Ti4Ni4In2SbAs (I-4)

This crystal was built from Ti2Ni2InSb (I-42d) by replacing 50% of the Sb by Bi in an ordered pattern, then replacing Bi by As.

HSE06: hybrid DFT (our DFT code), gave the structure
r2SCAN: meta-GGA DFT (our DFT code), relaxed for itself
PBEsol+U: plane-wave DFT (VASP; U = 6.2 eV on Ni d), relaxed for itself
PET-OMat-S+D3(BJ): machine-learned potential, relaxed for itself

Computing times, on virtual CPUs of a shared AMD EPYC server
Method | k-points | One run
HSE06 (our DFT code) | 4×4×4 | 1.8 min on 2 CPUs
r2SCAN (our DFT code) | 6×6×6 | 98 s on 1 CPU
PBEsol+U (VASP) | 6×6×6 | not given
r2SCAN+rVV10 (our DFT code) | 6×6×6 | 82 s on 1 CPU
TASK (VASP) | 6×6×6 | not given
DSH (VASP) | 3×3×3 | not given
PET-OMat-S+D3(BJ) | n/a | under 1 s on 1 CPU
One run is the wall time to compute the 12-atom cell from scratch, at fixed geometry with those k-points, plus any analysis of its bands, orbitals and charges, which differs between methods. One run of DSH (VASP) leaves out the run for its permittivity. Semilocal runs correct the energies, forces and stresses of HSE06 (our DFT code) for a coarse k-mesh, and a single run's time leaves them out.

The properties listed below are for a state with no moment on Ni. Spin-orbit coupling is left out of the properties listed below, though the crystal holds Sb.

Property | Method and value
Band gap (eV) | HSE06 gives 0.61, r2SCAN gives 0.55, PBEsol+U gives 0.10
Formation energy (eV/atom) | HSE06 gives −0.580, r2SCAN gives −0.577, PET-OMat-S+D3(BJ) gives −0.488
Volume per atom (Å³) | HSE06 gives 16.38, r2SCAN gives 16.55, PBEsol+U gives 15.77, PET-OMat-S+D3(BJ) gives 16.26
Bulk modulus (GPa) | PET-OMat-S+D3(BJ) gives 134
Harmonic-mean hole mass (m_e) | r2SCAN gives 0.89
Shear modulus (GPa) | PET-OMat-S+D3(BJ) gives 71

In HSE06 the gap is direct.

At 0 K, HSE06 finds no imaginary vibration at the zone centre.

data_Ti4Ni4In2SbAs
_symmetry_space_group_name_H-M 'I-4'
_symmetry_Int_Tables_number 82
_cell_length_a 5.812
_cell_length_b 5.812
_cell_length_c 11.639
_cell_angle_alpha 90
_cell_angle_beta 90
_cell_angle_gamma 90
loop_
_atom_site_label
_atom_site_fract_x
_atom_site_fract_y
_atom_site_fract_z
Ti1 0 0.5 0.0003
Ti2 0 0 0.2464
Ni1 0.2583 0.2317 0.3713
In1 0 0.5 0.25
In2 0 0 0
As1 0.5 0 0.25
Sb1 0 0 0.5